MnCu4ZnInGa (P4/mmm)

MnCu4ZnInGa was modelled from MnCu4ZnGa2 (P4/mmm) by making a 1 + 1 superlattice of Ga and In (001) planes.

PBEsol: plane-wave DFT (our DFT code), gave the structure
HISS: hybrid DFT (our DFT code), at the PBEsol geometry
MACE-MPA-0: machine-learned potential, relaxed for itself

Computing times, on virtual CPUs of a shared AMD EPYC server
Method | k-points | One run
PBEsol (our DFT code) | 10×10×6 | 87 s on 1 CPU
r2SCAN (VASP) | 10×10×6 | not given
HISS (our DFT code) | 10×10×6 | 67 s on 16 CPUs
MACE-MPA-0 | n/a | under 1 s on 1 CPU
PBEsol+DMFT (w2dynamics) | 10×10×6 | not given
One run is the wall time to compute the 8-atom cell from scratch, at fixed geometry with those k-points, plus any analysis of its bands, orbitals and charges, which differs between methods. DMFT's k-points and times are for primitive cells, which can have fewer atoms, and one run covers its bands and all the iterations of its loop.

The formation energy's elemental references include antiferromagnetic fcc Mn. HISS tends to make a metal's bands too wide and its moments too large, so a GGA is often nearer to measurement. HISS is a doubly range-separated hybrid on PBE, with exact exchange only at middle range. Bulk MnCu4ZnInGa (1 + 1 superlattice) was computed with parallel spins. At its relaxed geometry under PBEsol, the lower of two antiparallel starts ends about 65 meV per magnetic atom higher, and no other order was tried. The k-mesh alone can make changes of about 3% in the density of states, so its trend here is hardly resolved.

data_MnCu4ZnInGa
_symmetry_space_group_name_H-M 'P4/mmm'
_symmetry_Int_Tables_number 123
_cell_length_a 3.989
_cell_length_b 3.989
_cell_length_c 6.732
_cell_angle_alpha 90
_cell_angle_beta 90
_cell_angle_gamma 90
loop_
_atom_site_label
_atom_site_fract_x
_atom_site_fract_y
_atom_site_fract_z
Mn1 0 0 0
Cu1 0 0.5 0.2368
Zn1 0.5 0.5 0.5
In1 0 0 0.5
Ga1 0.5 0.5 0

Property | Method and value
Formation energy (eV/atom) | PBEsol gives 0.008, MACE-MPA-0 gives −0.016
Spin moment per atom (μB) | PBEsol gives 0.42, HISS gives 0.54
Volume per atom (Å³) | PBEsol gives 13.39, MACE-MPA-0 gives 14.22
Bulk modulus (GPa) | MACE-MPA-0 gives 108

It has no band gap in PBEsol. It has none in HISS either. The hybrid HSE06 in our DFT code has no result, as it relaxes the crystal to another structure. Dynamical mean-field theory (PBEsol+DMFT in w2dynamics; U = 6 eV and J = 0.76 eV on Mn d) describes the paramagnet at 600 K. Such results depend on U and J. The paramagnet is a bad metal, in which d electrons of Mn scatter too strongly to form quasiparticles, so it has no mass enhancement. It has unscreened d moments of up to 3.3 μB.

At 0 K, MACE-MPA-0 finds it unstable, with imaginary vibration in a supercell of 64 atoms (down to 35i cm⁻¹).